Crystal record: In2Ga2PN2Sb (C2)

This crystal was modelled from In4PAs2Sb (I-4; itself made from InAs by substitution) by replacing As by N, then making a 1 + 1 superlattice of In and Ga (001) planes.

Method
r2SCAN: meta-GGA DFT (VASP), gave the structure
HSE06: hybrid DFT (VASP), at the r2SCAN geometry
PBEsol: plane-wave DFT (VASP), relaxed for itself

Computing times, on virtual CPUs of a shared Intel Xeon server
Method | k-points | One run
r2SCAN (VASP) | 8×8×8 | 3.3 min on 8 CPUs
PBEsol (VASP) | 8×8×8 | 2.4 min on 4 CPUs
TPSS (VASP) | 8×8×8 | 5.6 min on 6 CPUs
MVS (VASP) | 8×8×8 | 4.2 min on 6 CPUs
HSE06 (VASP) | 5×5×5 | 76 min on 16 CPUs
One run is the wall time to compute the 8-atom cell from scratch, at fixed geometry with those k-points, plus any analysis of its bands, orbitals and charges, which differs between methods.

Spin-orbit coupling is left out of the properties listed below, though the crystal holds Sb. The formation energy's elemental references include orthorhombic P. The density of states is a broadened average over interpolated bands, and can be 20% or more from the value at the Fermi level itself.

Structure
{"space_group": "C2 (No. 5)", "abc_angstrom": [7.576, 10.584, 5.28], "angles": [90, 133.5, 90], "sites": [["P", "2b", 0, 0.2599, 0.5], ["N", "2a", 0, 0.9817, 0], ["N", "2b", 0, 0.7649, 0.5], ["Ga", "4c", 0.327, 0.3704, 0.5898], ["In", "4c", 0.2365, 0.1321, 0.0615], ["Sb", "2a", 0, 0.4885, 0]]}

Properties
Method | Band gap (eV) | Formation energy (eV/atom) | Volume per atom (Å³) | Density of states within 0.4 eV of E_F (states/eV per atom)
r2SCAN | 0.18 | −0.126 | 19.19 | n/a
HSE06 | 0.51 | n/a | n/a | n/a
PBEsol | 0.00 | −0.054 | 18.95 | 0.16

Stability
At 0 K, the machine-learned potential MACE-MPA-0 finds no imaginary vibration in a supercell of 64 atoms.